Relaxed structures: Mg2La2Ag2Si3Ge

In Mg2La2Ag2Si3Ge, every Ag atom was replaced by Li, Cu or Au. Each began in the structure of Mg2La2Ag2Si3Ge, and the atoms and the lattice relaxed within its symmetry.

Mg2La2Ag2Si3Ge (C2), relaxed in vdW-DF2 (VASP):
{"group": "C2", "cell": {"a": 6.238, "b": 11.574, "c": 6.251, "beta": 90.2}, "sites": [["Ag", "4c", 0.2433, 0.2464, 0.7593], ["Ge", "2b", 0, 0.8941, 0.5], ["La", "2a", 0, 0.9995, 0], ["La", "2b", 0, 0.5006, 0.5], ["Mg", "4c", 0.2499, 0.2498, 0.2465], ["Si", "2a", 0, 0.3958, 0], ["Si", "2a", 0, 0.6051, 0], ["Si", "2b", 0, 0.1125, 0.5]]}

Mg2La2Ag2Si3Ge (C2), relaxed in HSE06 (our DFT code):
{"group": "C2", "cell": {"a": 6.094, "b": 11.128, "c": 6.089, "beta": 90.23}, "sites": [["Ag", "4c", 0.2451, 0.2475, 0.7564], ["Ge", "2b", 0, 0.8936, 0.5], ["La", "2a", 0, 0.9995, 0], ["La", "2b", 0, 0.5003, 0.5], ["Mg", "4c", 0.2497, 0.7499, 0.752], ["Si", "2a", 0, 0.3945, 0], ["Si", "2a", 0, 0.6063, 0], ["Si", "2b", 0, 0.1111, 0.5]]}

Mg2La2Ag2Si3Ge (C2), relaxed in HISS (our DFT code):
{"group": "C2", "cell": {"a": 6.103, "b": 11.07, "c": 6.096, "beta": 90.23}, "sites": [["Ag", "4c", 0.2453, 0.2476, 0.7562], ["Ge", "2b", 0, 0.8936, 0.5], ["La", "2a", 0, 0.9994, 0], ["La", "2b", 0, 0.5002, 0.5], ["Mg", "4c", 0.2497, 0.75, 0.7519], ["Si", "2a", 0, 0.3944, 0], ["Si", "2a", 0, 0.6063, 0], ["Si", "2b", 0, 0.1109, 0.5]]}

Mg2La2Li2Si3Ge (C2), relaxed in PBEsol (our DFT code):
{"group": "C2", "cell": {"a": 6.025, "b": 11.205, "c": 6.018, "beta": 90.07}, "sites": [["Ge", "2b", 0, 0.1084, 0.5], ["La", "2a", 0, 0.9996, 0], ["La", "2b", 0, 0.4988, 0.5], ["Li", "4c", 0.2488, 0.7504, 0.2488], ["Mg", "4c", 0.2478, 0.7504, 0.7528], ["Si", "2a", 0, 0.3945, 0], ["Si", "2a", 0, 0.6049, 0], ["Si", "2b", 0, 0.8922, 0.5]]}

Mg2La2Li2Si3Ge (C2), relaxed in vdW-DF2 (VASP):
{"group": "C2", "cell": {"a": 6.222, "b": 11.401, "c": 6.223, "beta": 90.13}, "sites": [["Ge", "2b", 0, 0.1115, 0.5], ["La", "2a", 0, 0.9997, 0], ["La", "2b", 0, 0.4989, 0.5], ["Li", "4c", 0.2483, 0.7507, 0.248], ["Mg", "4c", 0.2468, 0.7507, 0.7544], ["Si", "2a", 0, 0.3922, 0], ["Si", "2a", 0, 0.607, 0], ["Si", "2b", 0, 0.8879, 0.5]]}

Mg2La2Li2Si3Ge (C2), relaxed in r2SCAN+SOC (our DFT code):
{"group": "C2", "cell": {"a": 6.111, "b": 11.21, "c": 6.105, "beta": 90.05}, "sites": [["Ge", "2b", 0, 0.109, 0.5], ["La", "2a", 0, 0.9998, 0], ["La", "2b", 0, 0.499, 0.5], ["Li", "4c", 0.2491, 0.7503, 0.249], ["Mg", "4c", 0.248, 0.7504, 0.7524], ["Si", "2a", 0, 0.3938, 0], ["Si", "2a", 0, 0.6057, 0], ["Si", "2b", 0, 0.8915, 0.5]]}

Mg2La2Li2Si3Ge (C2), relaxed in HSE06 (our DFT code):
{"group": "C2", "cell": {"a": 6.084, "b": 11.215, "c": 6.083, "beta": 90.09}, "sites": [["Ge", "2b", 0, 0.1089, 0.5], ["La", "2a", 0, 0.9997, 0], ["La", "2b", 0, 0.4986, 0.5], ["Li", "4c", 0.2488, 0.7505, 0.2487], ["Mg", "4c", 0.2477, 0.7504, 0.7529], ["Si", "2a", 0, 0.394, 0], ["Si", "2a", 0, 0.6055, 0], ["Si", "2b", 0, 0.8916, 0.5]]}

Mg2La2Li2Si3Ge (C2), relaxed in HISS (our DFT code):
{"group": "C2", "cell": {"a": 6.086, "b": 11.194, "c": 6.087, "beta": 90.08}, "sites": [["Ge", "2b", 0, 0.1086, 0.5], ["La", "2a", 0, 0.9997, 0], ["La", "2b", 0, 0.4987, 0.5], ["Li", "4c", 0.2489, 0.7504, 0.2488], ["Mg", "4c", 0.2479, 0.7504, 0.7526], ["Si", "2a", 0, 0.3942, 0], ["Si", "2a", 0, 0.6054, 0], ["Si", "2b", 0, 0.8919, 0.5]]}

Mg2La2Cu2Si3Ge (C2), relaxed in PBEsol (our DFT code):
{"group": "C2", "cell": {"a": 5.933, "b": 10.675, "c": 5.932, "beta": 90.43}, "sites": [["Cu", "4c", 0.2431, 0.2468, 0.7574], ["Ge", "2b", 0, 0.8892, 0.5], ["La", "2a", 0, 0.9999, 0], ["La", "2b", 0, 0.5, 0.5], ["Mg", "4c", 0.2482, 0.75, 0.7529], ["Si", "2a", 0, 0.3888, 0], ["Si", "2a", 0, 0.6111, 0], ["Si", "2b", 0, 0.1174, 0.5]]}

Mg2La2Cu2Si3Ge (C2), relaxed in vdW-DF2 (VASP):
{"group": "C2", "cell": {"a": 6.157, "b": 11.061, "c": 6.162, "beta": 90.62}, "sites": [["Cu", "4c", 0.2379, 0.2437, 0.7624], ["Ge", "2b", 0, 0.8893, 0.5], ["La", "2a", 0, 0.999, 0], ["La", "2b", 0, 0.5001, 0.5], ["Mg", "4c", 0.2496, 0.2504, 0.2448], ["Si", "2a", 0, 0.3909, 0], ["Si", "2a", 0, 0.6124, 0], ["Si", "2b", 0, 0.12, 0.5]]}

Mg2La2Cu2Si3Ge (C2), relaxed in r2SCAN+SOC (our DFT code):
{"group": "C2", "cell": {"a": 6.019, "b": 10.676, "c": 6.013, "beta": 90.52}, "sites": [["Cu", "4c", 0.2418, 0.2462, 0.7583], ["Ge", "2b", 0, 0.8888, 0.5], ["La", "2a", 0, 0.9994, 0], ["La", "2b", 0, 0.4997, 0.5], ["Mg", "4c", 0.2487, 0.7502, 0.7528], ["Si", "2a", 0, 0.3885, 0], ["Si", "2a", 0, 0.6125, 0], ["Si", "2b", 0, 0.1184, 0.5]]}

Mg2La2Cu2Si3Ge (C2), relaxed in HSE06 (our DFT code):
{"group": "C2", "cell": {"a": 6.017, "b": 10.741, "c": 6.008, "beta": 90.36}, "sites": [["Cu", "4c", 0.2433, 0.247, 0.7568], ["Ge", "2b", 0, 0.8892, 0.5], ["La", "2a", 0, 0.9995, 0], ["La", "2b", 0, 0.5001, 0.5], ["Mg", "4c", 0.2495, 0.75, 0.7532], ["Si", "2a", 0, 0.3897, 0], ["Si", "2a", 0, 0.611, 0], ["Si", "2b", 0, 0.1164, 0.5]]}

Mg2La2Cu2Si3Ge (C2), relaxed in HISS (our DFT code):
{"group": "C2", "cell": {"a": 6.019, "b": 10.699, "c": 6.009, "beta": 90.35}, "sites": [["Cu", "4c", 0.2434, 0.2471, 0.7566], ["Ge", "2b", 0, 0.8894, 0.5], ["La", "2a", 0, 0.9996, 0], ["La", "2b", 0, 0.5001, 0.5], ["Mg", "4c", 0.2493, 0.7501, 0.7528], ["Si", "2a", 0, 0.3896, 0], ["Si", "2a", 0, 0.6109, 0], ["Si", "2b", 0, 0.1161, 0.5]]}

Mg2La2Au2Si3Ge (C2), relaxed in PBEsol (our DFT code) (doubtful: two programs disagree under PBEsol):
{"group": "C2", "cell": {"a": 6.005, "b": 10.93, "c": 6.011, "beta": 90.47}, "sites": [["Au", "4c", 0.2426, 0.2462, 0.7601], ["Ge", "2b", 0, 0.8944, 0.5], ["La", "2a", 0, 0.9994, 0], ["La", "2b", 0, 0.4995, 0.5], ["Mg", "4c", 0.2463, 0.7502, 0.7515], ["Si", "2a", 0, 0.3925, 0], ["Si", "2a", 0, 0.607, 0], ["Si", "2b", 0, 0.1146, 0.5]]}

Mg2La2Au2Si3Ge (C2), relaxed in vdW-DF2 (VASP):
{"group": "C2", "cell": {"a": 6.226, "b": 11.453, "c": 6.254, "beta": 90.49}, "sites": [["Au", "4c", 0.2386, 0.2437, 0.7657], ["Ge", "2b", 0, 0.8959, 0.5], ["La", "2a", 0, 0.9987, 0], ["La", "2b", 0, 0.4998, 0.5], ["Mg", "4c", 0.2475, 0.7506, 0.7538], ["Si", "2a", 0, 0.3957, 0], ["Si", "2a", 0, 0.6057, 0], ["Si", "2b", 0, 0.1158, 0.5]]}

Mg2La2Au2Si3Ge (C2), relaxed in r2SCAN+SOC (our DFT code):
{"group": "C2", "cell": {"a": 6.084, "b": 10.89, "c": 6.089, "beta": 90.54}, "sites": [["Au", "4c", 0.2412, 0.2455, 0.7614], ["Ge", "2b", 0, 0.8935, 0.5], ["La", "2a", 0, 0.9989, 0], ["La", "2b", 0, 0.4992, 0.5], ["Mg", "4c", 0.2471, 0.7504, 0.752], ["Si", "2a", 0, 0.3922, 0], ["Si", "2a", 0, 0.6086, 0], ["Si", "2b", 0, 0.1158, 0.5]]}

Mg2La2Au2Si3Ge (C2), relaxed in HSE06 (our DFT code):
{"group": "C2", "cell": {"a": 6.075, "b": 10.917, "c": 6.082, "beta": 90.41}, "sites": [["Au", "4c", 0.2424, 0.2461, 0.7601], ["Ge", "2b", 0, 0.8934, 0.5], ["La", "2a", 0, 0.999, 0], ["La", "2b", 0, 0.4996, 0.5], ["Mg", "4c", 0.248, 0.7502, 0.7522], ["Si", "2a", 0, 0.3928, 0], ["Si", "2a", 0, 0.608, 0], ["Si", "2b", 0, 0.1147, 0.5]]}

Mg2La2Au2Si3Ge (C2), relaxed in HISS (our DFT code):
{"group": "C2", "cell": {"a": 6.079, "b": 10.847, "c": 6.084, "beta": 90.39}, "sites": [["Au", "4c", 0.2424, 0.2462, 0.7597], ["Ge", "2b", 0, 0.893, 0.5], ["La", "2a", 0, 0.9989, 0], ["La", "2b", 0, 0.4996, 0.5], ["Mg", "4c", 0.2483, 0.7503, 0.752], ["Si", "2a", 0, 0.3926, 0], ["Si", "2a", 0, 0.6084, 0], ["Si", "2b", 0, 0.1144, 0.5]]}

Mg2La2Cu2Si3Ge (C2), held on the lattice of Mg2La2Ag2Si3Ge, relaxed in r2SCAN (our DFT code):
{"group": "C2", "cell": {"a": 6.108, "b": 11.088, "c": 6.106, "beta": 90.3}, "sites": [["Cu", "4c", 0.2389, 0.2443, 0.7596], ["Ge", "2b", 0, 0.8915, 0.5], ["La", "2a", 0, 0.9999, 0], ["La", "2b", 0, 0.4997, 0.5], ["Mg", "4c", 0.247, 0.7509, 0.753], ["Si", "2a", 0, 0.3891, 0], ["Si", "2a", 0, 0.6106, 0], ["Si", "2b", 0, 0.1188, 0.5]]}

Mg2La2Cu2Si3Ge (C2), held on the lattice of Mg2La2Ag2Si3Ge, relaxed in PBEsol (our DFT code):
{"group": "C2", "cell": {"a": 6.014, "b": 11.074, "c": 6.018, "beta": 90.27}, "sites": [["Cu", "4c", 0.2407, 0.2456, 0.7582], ["Ge", "2b", 0, 0.8916, 0.5], ["La", "2a", 0, 0.0004, 0], ["La", "2b", 0, 0.5001, 0.5], ["Mg", "4c", 0.2464, 0.7504, 0.7531], ["Si", "2a", 0, 0.3893, 0], ["Si", "2a", 0, 0.609, 0], ["Si", "2b", 0, 0.1175, 0.5]]}

Mg2La2Cu2Si3Ge (C2), held on the lattice of Mg2La2Ag2Si3Ge, relaxed in vdW-DF2 (VASP):
{"group": "C2", "cell": {"a": 6.238, "b": 11.575, "c": 6.252, "beta": 90.2}, "sites": [["Cu", "4c", 0.2332, 0.2393, 0.7646], ["Ge", "2b", 0, 0.8939, 0.5], ["La", "2a", 0, 0.9996, 0], ["La", "2b", 0, 0.5006, 0.5], ["Mg", "4c", 0.2477, 0.7519, 0.7559], ["Si", "2a", 0, 0.3914, 0], ["Si", "2a", 0, 0.6102, 0], ["Si", "2b", 0, 0.1221, 0.5]]}

Mg2La2Cu2Si3Ge (C2), held on the lattice of Mg2La2Ag2Si3Ge, relaxed in r2SCAN+SOC (our DFT code):
{"group": "C2", "cell": {"a": 6.106, "b": 11.084, "c": 6.106, "beta": 90.31}, "sites": [["Cu", "4c", 0.2389, 0.2443, 0.7597], ["Ge", "2b", 0, 0.8915, 0.5], ["La", "2a", 0, 0.9999, 0], ["La", "2b", 0, 0.4997, 0.5], ["Mg", "4c", 0.247, 0.7509, 0.753], ["Si", "2a", 0, 0.3891, 0], ["Si", "2a", 0, 0.6106, 0], ["Si", "2b", 0, 0.1187, 0.5]]}

Mg2La2Cu2Si3Ge (C2), held on the lattice of Mg2La2Ag2Si3Ge, relaxed in HSE06 (our DFT code):
{"group": "C2", "cell": {"a": 6.094, "b": 11.128, "c": 6.089, "beta": 90.23}, "sites": [["Cu", "4c", 0.2418, 0.2456, 0.7574], ["Ge", "2b", 0, 0.8914, 0.5], ["La", "2a", 0, 0.9998, 0], ["La", "2b", 0, 0.5003, 0.5], ["Mg", "4c", 0.2488, 0.7505, 0.7534], ["Si", "2a", 0, 0.3909, 0], ["Si", "2a", 0, 0.6094, 0], ["Si", "2b", 0, 0.116, 0.5]]}

Mg2La2Cu2Si3Ge (C2), held on the lattice of Mg2La2Ag2Si3Ge, relaxed in HISS (our DFT code):
{"group": "C2", "cell": {"a": 6.103, "b": 11.07, "c": 6.096, "beta": 90.23}, "sites": [["Cu", "4c", 0.2418, 0.2457, 0.7573], ["Ge", "2b", 0, 0.8916, 0.5], ["La", "2a", 0, 0.9998, 0], ["La", "2b", 0, 0.5003, 0.5], ["Mg", "4c", 0.2486, 0.7506, 0.753], ["Si", "2a", 0, 0.3908, 0], ["Si", "2a", 0, 0.6094, 0], ["Si", "2b", 0, 0.1158, 0.5]]}
